MgCdBeTe3 (P3m1)

This crystal was modelled from MgCdHgTe3 (P3m1; itself made from CdTe by substitution) by replacing Hg by Be.

We optimised the atoms and lattice with plane-wave PBEsol, keeping the symmetry. We then ran the hybrid HSE06 on the result. For comparison we relaxed it with the machine-learned potential PET-OMAD-S.

Computing times, on virtual CPUs of a shared Intel Xeon (Granite Rapids) server
Method | k-points | One run
PBEsol | 7×7×1 | 86 s on 1 CPU
HSE06 | 4×4×1 | 3.4 min on 2 CPUs
PET-OMAD-S | n/a | under 1 s on 1 CPU
One run is the wall time to compute the 12-atom cell from scratch, at fixed geometry with those k-points, plus any analysis of its bands, orbitals and charges, which differs between methods.

Spin-orbit coupling is left out of the properties listed below, though the crystal holds Te.

data_MgCdBeTe3
_symmetry_space_group_name_H-M 'P3m1'
_symmetry_Int_Tables_number 156
_cell_length_a 4.335
_cell_length_b 4.335
_cell_length_c 21.904
_cell_angle_alpha 90
_cell_angle_beta 90
_cell_angle_gamma 120
loop_
_atom_site_label
_atom_site_fract_x
_atom_site_fract_y
_atom_site_fract_z
Mg1 0.3333 0.6667 0.9922
Mg2 0.6667 0.3333 0.8151
Cd1 0.3333 0.6667 0.3477
Cd2 0.6667 0.3333 0.1686
Te1 0.3333 0.6667 0.8657
Te2 0.6667 0.3333 0.6876
Te3 0.3333 0.6667 0.5434
Te4 0.6667 0.3333 0.4004
Te5 0.3333 0.6667 0.2211
Te6 0.6667 0.3333 0.042
Be1 0.3333 0.6667 0.655
Be2 0.6667 0.3333 0.5112

Property | Method and value
Band gap (eV) | PBEsol gives 1.35, HSE06 gives 2.28
Formation energy (eV/atom) | PBEsol gives −0.438, PET-OMAD-S gives −0.441
Volume per atom (Å³) | PBEsol gives 29.70, PET-OMAD-S gives 29.72
Bulk modulus (GPa) | PBEsol gives 43, PET-OMAD-S gives 42
Harmonic-mean electron mass (m_e) | PBEsol gives 0.152
Harmonic-mean hole mass (m_e) | PBEsol gives 0.37

In PBEsol the gap is direct; the valence edge is mainly Te p; the conduction edge is mainly Cd s and Te s.

At 0 K, PBEsol finds no imaginary vibration at the zone centre.